Crystal record: TlPbSbBr6 (P312)

TlPbSbBr6 was modelled from TlGeSbBr6 (P3) by replacing Ge by Pb.

Structure relaxed by HSE06 in the program VASP. Relaxed separately: r2SCAN (VASP), the machine-learned potential PET-OMAD-S and rSCAN (VASP).

Computing times, on virtual CPUs of a shared AMD EPYC server
Method | k-points | One run
HSE06 (VASP) | 2×2×2 | 6.5 min on 2 CPUs
r2SCAN (VASP) | 4×4×4 | 2.2 min on 2 CPUs
rSCAN (VASP) | 4×4×4 | 2.9 min on 1 CPU
SCAN+rVV10 (VASP) | 4×4×4 | 2.4 min on 2 CPUs
HSE12s (VASP) | 2×2×2 | 1.9 min on 6 CPUs
PET-OMAD-S | n/a | under 1 s on 1 CPU
One run is the wall time to compute the 9-atom cell from scratch, at fixed geometry with those k-points, plus any analysis of its bands, orbitals and charges, which differs between methods. Semilocal runs correct the energies, forces and stresses of HSE06 (VASP) and HSE12s (VASP) for a coarse k-mesh, and a single run's time leaves them out.

Spin-orbit coupling is left out of the properties listed below, though the crystal holds Pb, Sb and Tl. The formation energy's elemental references include the Br2 molecule. The HSE06 k-mesh is coarse, which can put its gap about 0.05 eV off.

Property | Method and value
Band gap (eV) | HSE06 gives 2.95, r2SCAN gives 2.48, rSCAN gives 2.45
Formation energy (eV/atom) | HSE06 gives −0.891, r2SCAN gives −0.992, PET-OMAD-S gives −0.863, rSCAN gives −0.986
Volume per atom (Å³) | HSE06 gives 39.94, r2SCAN gives 38.72, PET-OMAD-S gives 37.22, rSCAN gives 38.67
Bulk modulus (GPa) | PET-OMAD-S gives 14
Harmonic-mean hole mass (m_e) | r2SCAN gives 0.65

In HSE06 the valence edge is mainly Br p.

At 0 K, PET-OMAD-S finds a vibration that is very soft or unstable.

The crystal is trigonal (P312). Its primitive cell in extended XYZ format, in Å:
9
Lattice="7.5589 0 0 -3.7795 6.5462 0 0 0 7.2646" pbc="T T T"
Pb 0 4.364 3.508
Br 5.019 4.091 1.854
Br 1.506 2.301 1.854
Br 4.813 0.154 1.854
Br 2.746 0.154 5.162
Br 6.053 2.301 5.162
Br 2.54 4.091 5.162
Sb 3.779 2.182 3.508
Tl 0 0 7.141

Tl has 6 Br at 3.39 Å; Sb has 6 Br at 2.81 Å; Pb has 6 Br at 3.04 Å.